Relaxed structures: V2PAsS6

In V2PAsS6, every P atom was replaced by Sb or Ta. Each began in the structure of V2PAsS6, and the atoms and the lattice relaxed within its symmetry.

V2SbAsS6 (Cm), held on the lattice of V2PAsS6, spin-polarized, relaxed in PBE+D3(BJ) (VASP):
{"group": "Cm", "cell": {"a": 5.964, "b": 10.638, "c": 6.453, "beta": 109.57}, "sites": [["As", "2a", 0.3825, 0.5, 0.6895], ["S", "2a", 0.2155, 0.5, 0.2489], ["S", "2a", 0.3132, 0, 0.7879], ["S", "4b", 0.2214, 0.3035, 0.7737], ["S", "4b", 0.2871, 0.187, 0.2812], ["Sb", "2a", 0.0637, 0, 0.1325], ["V", "4b", 0.004, 0.3243, 0.0158]]}
